Relaxed structures: BaFCl

One point defect at a time was put into BaFCl: F vacancy; Ba interstitial. The perfect cell has 24 atoms. Its lattice was held, and the atoms relaxed.

A neutral F vacancy in BaFCl (P4/nmm), 24-atom cell, spin-polarized, relaxed in PBEsol (VASP):
{"group": "I-4m2", "cell": {"a": 8.682, "c": 14.316}, "sites": [["Ba", "8i", 0, 0.2469, 0.8539], ["Ba", "8i", 0, 0.2498, 0.353], ["Cl", "8i", 0, 0.2517, 0.0741], ["Cl", "8i", 0, 0.2526, 0.5752], ["F", "2c", 0, 0.5, 0.25], ["F", "4e", 0, 0, 0.2506], ["F", "8h", 0.2492, 0.2508, 0.75]]}

A neutral Ba interstitial in BaFCl (P4/nmm), 24-atom cell, spin-polarized, relaxed in r2SCAN (VASP):
25
Lattice="0 8.8002 0 -8.8002 0 0 4.4001 4.4001 7.2277" pbc="T T T"
F -6.368 2.226 0.064
F -4.275 4.4 0.085
F -6.368 6.574 0.064
F -0.013 4.4 0.405
Ba -6.485 4.4 1.447
Ba -6.448 8.8 1.436
Ba -2.267 8.8 1.523
Ba -2.195 4.4 1.697
Cl 0.036 1.793 2.282
Cl 0.036 7.007 2.282
Cl -4.388 2.264 2.703
Cl -4.388 6.536 2.703
Cl 0.23 4.4 3.786
Cl -2.118 8.8 4.729
Cl 2.377 8.8 4.735
Ba -5.854 4.4 4.803
Cl -2.666 4.4 4.868
Ba 0.111 6.737 5.645
Ba 0.111 10.863 5.645
Ba -4.21 6.871 6.015
Ba -4.21 10.73 6.015
F 0.155 4.4 7.041
F 4.174 4.4 7.046
F 2.212 6.556 7.197
F 2.212 11.044 7.197

A neutral Ba interstitial in BaFCl (P4/nmm), 24-atom cell, spin-polarized, relaxed in PBEsol (VASP):
25
Lattice="0 8.6815 0 -8.6815 0 0 4.3408 4.3408 7.158" pbc="T T T"
F -6.285 2.191 0.079
F -4.199 4.341 0.107
F -6.285 6.49 0.079
F -0.073 4.341 0.431
Ba -6.411 4.341 1.444
Ba -6.407 8.682 1.456
Ba -2.247 8.682 1.48
Ba -2.182 4.341 1.735
Cl -0.014 1.793 2.285
Cl -0.014 6.889 2.285
Cl -4.339 2.238 2.717
Cl -4.339 6.443 2.717
Cl 0.284 4.341 3.783
Cl -2.053 8.682 4.629
Ba -5.709 4.341 4.748
Cl 2.321 8.682 4.67
Cl -2.606 4.341 4.803
Ba 0.092 6.645 5.596
Ba 0.092 10.718 5.596
Ba -4.121 6.819 5.928
Ba -4.121 10.544 5.928
F 0.083 4.341 7.011
F 4.2 4.341 6.983
F 2.206 6.391 7.022
F 2.206 10.972 7.022
